Computed properties of Ta2NbVO10 (Cm)

The starting structure is that of Ta2O5 (P2/m), with 1/4 of the Ta replaced by V and 1/4 of the Ta replaced by Nb in one ordered arrangement.

How was it computed?
PBEsol: plane-wave DFT (VASP), gave the structure
HSE06: hybrid DFT (Quantum ESPRESSO), at the PBEsol geometry
PET-OMat-S: machine-learned potential, relaxed for itself

Computing times, on virtual CPUs of a shared Intel Xeon server
Method | k-points | One run
PBEsol (VASP) | 5×5×4 | not given
SCAN (VASP) | 5×5×4 | not given
HSE06 (Quantum ESPRESSO) | 3×3×2 | 9.4 min on 16 CPUs
PET-OMat-S | n/a | under 1 s on 1 CPU
One run is the wall time to compute the 14-atom cell from scratch, at fixed geometry with those k-points, plus any analysis of its bands, orbitals and charges, which differs between methods.

A machine-learned potential finds that this structure, once disturbed, distorts and gains at least 18 meV per atom.

What does the calculation predict?
Property | Method and value
Band gap (eV) | PBEsol gives 1.20, HSE06 gives 2.50
Formation energy (eV/atom) | PBEsol gives −2.685
Volume per atom (Å³) | PBEsol gives 13.21, PET-OMat-S gives 13.64
Harmonic-mean hole mass (m_e) | PBEsol gives 3.01

In PBEsol the gap is direct; the valence edge is mainly O p; the conduction edge is mainly V d and Ta d.

What is known of its stability?
At 0 K, PET-OMat-S finds it unstable, with imaginary vibration at the zone centre (down to 230i cm⁻¹).

Where are the atoms?
The crystal is monoclinic (Cm). Its primitive cell in fractional coordinates:
a, b, c = 5.358, 5.358, 6.788 Å; α, β, γ = 102.99°, 102.99°, 89.33°
O 0.3308 0.806 0.8028
O 0.2082 0.7032 0.2286
O 0.3399 0.3399 0.8666
O 0.6631 0.6631 0.1309
O 0.9863 0.9863 0.4985
O 0.806 0.3308 0.8028
O 0.7032 0.2082 0.2286
O 0.833 0.833 0.8643
O 0.1601 0.1601 0.1218
O 0.4898 0.4898 0.5112
V 0.5623 0.5623 0.7708
Nb 0.4292 0.4292 0.1889
Ta 0.0637 0.0637 0.7868
Ta 0.9243 0.9243 0.1974